Relaxed structures: LaVO4

In LaVO4, one O atom in 16 (site 2 of 4) was replaced by P or S. All runs used one cell of 24 atoms, in which the atoms and the lattice relaxed.

LaVO4 (P21/c), relaxed in HSE06:
{"group": "P2_1/c", "cell": {"a": 6.711, "b": 7.284, "c": 8.393, "beta": 125.58}, "sites": [["La", "4e", 0.18, 0.1547, 0.2794], ["O", "4e", 0.1132, 0.6579, 0.6144], ["O", "4e", 0.1783, 0.002, 0.752], ["O", "4e", 0.3448, 0.6026, 0.0217], ["O", "4e", 0.3952, 0.2173, 0.1186], ["V", "4e", 0.3121, 0.6631, 0.1988]]}

P substituting for O (site 2 of 4) in LaVO4 (P21/c), 1 in 16, spin-polarized, relaxed in HSE06:
24
Lattice="-6.8853 0.0181 -0.0765 -1.9323 0.2151 -6.8157 0.0182 -7.5831 0.2379" pbc="T T T"
O -6.507 -2.867 -6.564
O -6.529 -6.336 -6.002
O -1.843 -1.214 -5.953
V -7.754 -2.496 -5.461
La -4.318 -2.439 -5.415
O -1.961 -3.767 -5.08
O -4.261 0.077 -4.986
La -1.989 -6.391 -4.708
V -5.429 -6.323 -4.59
O -4.601 -4.882 -4.226
O -6.805 -2.075 -4.146
O -6.487 -6.682 -3.383
O -2.031 -0.356 -3.085
O -4.383 -2.135 -2.811
O -2.028 -5.18 -2.613
V -3.257 -0.983 -2.058
La -6.946 -1.159 -1.899
La -4.187 -4.252 -1.779
O -6.696 -3.919 -1.5
V -1.073 -5.057 -1.193
O -2.219 -1.808 -0.878
P -4.549 -7.03 -0.833
O -0.577 -6.5 -0.434
O -2.277 -4.444 -0.176

P substituting for O (site 2 of 4) in LaVO4 (P21/c), 1 in 16, spin-polarized, relaxed in PBEsol:
24
Lattice="-6.7849 0.0148 -0.0934 -1.9208 0.2109 -6.8393 0.0151 -7.4648 0.2377" pbc="T T T"
O -6.42 -2.785 -6.659
O -1.878 -1.164 -5.989
O -6.519 -6.212 -5.941
V -7.652 -2.433 -5.525
La -4.27 -2.41 -5.421
O -1.963 -3.717 -5.113
O -4.257 0.043 -5.044
La -2.068 -6.259 -4.767
V -5.405 -6.198 -4.545
O -4.485 -4.759 -4.255
O -6.653 -2.017 -4.219
O -6.389 -6.531 -3.243
O -2.025 -0.382 -3.134
O -4.353 -2.091 -2.814
O -2.032 -5.11 -2.648
La -6.759 -1.159 -1.96
V -3.189 -0.992 -2.038
La -4.153 -4.234 -1.811
O -6.594 -3.816 -1.541
V -1.055 -5.002 -1.227
O -2.161 -1.844 -0.93
P -4.432 -6.957 -0.784
O -0.528 -6.444 -0.45
O -2.261 -4.411 -0.186

P substituting for O (site 2 of 4) in LaVO4 (P21/c), 1 in 16, spin-polarized, relaxed in r2SCAN:
24
Lattice="-6.8684 0.0102 -0.0664 -1.9173 0.1703 -6.843 0.0098 -7.5294 0.1931" pbc="T T T"
O -6.485 -2.843 -6.638
O -6.525 -6.217 -6.072
O -1.848 -1.215 -5.974
V -7.716 -2.503 -5.498
La -4.294 -2.46 -5.415
O -1.942 -3.789 -5.131
O -4.288 0.056 -5.046
La -2.02 -6.345 -4.781
V -5.451 -6.259 -4.633
O -4.579 -4.826 -4.239
O -6.725 -2.093 -4.187
O -6.533 -6.636 -3.42
O -2.046 -0.415 -3.129
O -4.353 -2.163 -2.814
O -2.062 -5.158 -2.642
V -3.214 -1.035 -2.037
La -6.857 -1.189 -1.933
La -4.232 -4.307 -1.771
O -6.696 -3.865 -1.522
V -1.089 -5.032 -1.226
O -2.166 -1.867 -0.909
P -4.49 -7.08 -0.849
O -0.543 -6.487 -0.503
O -2.287 -4.466 -0.16

S substituting for O (site 2 of 4) in LaVO4 (P21/c), 1 in 16, relaxed in HSE06:
24
Lattice="-6.7864 -0.0163 -0.0313 -1.8601 -0.0615 -6.8064 -0.0172 -7.5436 -0.0615" pbc="T T T"
O -6.453 -3.002 -6.757
O -6.606 -5.781 -5.962
O -1.737 -1.299 -6.01
V -7.587 -2.623 -5.54
La -4.242 -2.692 -5.411
O -4.343 -7.515 -5.237
O -1.964 -3.811 -5.18
La -2.038 -6.378 -4.974
V -5.485 -6.318 -4.797
O -6.509 -2.26 -4.275
O -4.556 -5.016 -4.174
O -6.544 -6.904 -3.631
O -2.043 -0.721 -3.257
O -4.115 -2.544 -2.844
O -2.162 -5.344 -2.686
V -3.066 -1.393 -2.137
La -6.654 -1.312 -2.027
O -6.696 -3.875 -1.743
La -4.397 -4.71 -1.596
V -1.128 -5.039 -1.381
S -4.296 -7.523 -1.232
O -1.979 -1.976 -0.99
O -0.35 -6.404 -0.78
O -2.247 -4.545 -0.2

S substituting for O (site 2 of 4) in LaVO4 (P21/c), 1 in 16, relaxed in PBEsol:
24
Lattice="-6.7246 -0.0239 -0.0366 -1.8487 -0.0633 -6.7604 -0.0257 -7.47 -0.0614" pbc="T T T"
O -6.396 -2.965 -6.746
O -1.764 -1.26 -5.975
O -6.603 -5.701 -5.939
V -7.525 -2.592 -5.508
La -4.195 -2.64 -5.377
O -4.317 -7.465 -5.22
O -1.972 -3.777 -5.123
La -2.076 -6.308 -4.954
V -5.457 -6.242 -4.778
O -6.43 -2.215 -4.251
O -4.495 -4.949 -4.161
O -6.496 -6.811 -3.576
O -2.004 -0.711 -3.247
O -4.132 -2.519 -2.831
O -2.194 -5.31 -2.68
V -3.031 -1.399 -2.118
La -6.558 -1.303 -1.998
O -6.637 -3.843 -1.758
La -4.382 -4.686 -1.6
V -1.126 -5.017 -1.382
S -4.225 -7.459 -1.153
O -1.924 -2.02 -0.987
O -0.318 -6.392 -0.799
O -2.232 -4.551 -0.164

S substituting for O (site 2 of 4) in LaVO4 (P21/c), 1 in 16, relaxed in r2SCAN:
24
Lattice="-6.792 -0.02 -0.0275 -1.8579 -0.0605 -6.807 -0.0214 -7.5239 -0.0594" pbc="T T T"
O -6.463 -2.984 -6.772
O -6.642 -5.743 -5.959
O -1.757 -1.275 -6.019
V -7.59 -2.604 -5.534
La -4.232 -2.657 -5.41
O -4.358 -7.509 -5.235
O -1.97 -3.793 -5.16
La -2.079 -6.348 -4.985
V -5.502 -6.288 -4.796
O -6.498 -2.23 -4.273
O -4.545 -4.989 -4.181
O -6.545 -6.856 -3.596
O -2.03 -0.725 -3.273
O -4.145 -2.536 -2.845
O -2.194 -5.335 -2.69
V -3.054 -1.405 -2.14
La -6.63 -1.304 -2.003
O -6.706 -3.874 -1.749
La -4.42 -4.714 -1.598
V -1.135 -5.046 -1.386
S -4.254 -7.513 -1.183
O -1.958 -2.024 -1.002
O -0.336 -6.426 -0.802
O -2.239 -4.578 -0.166
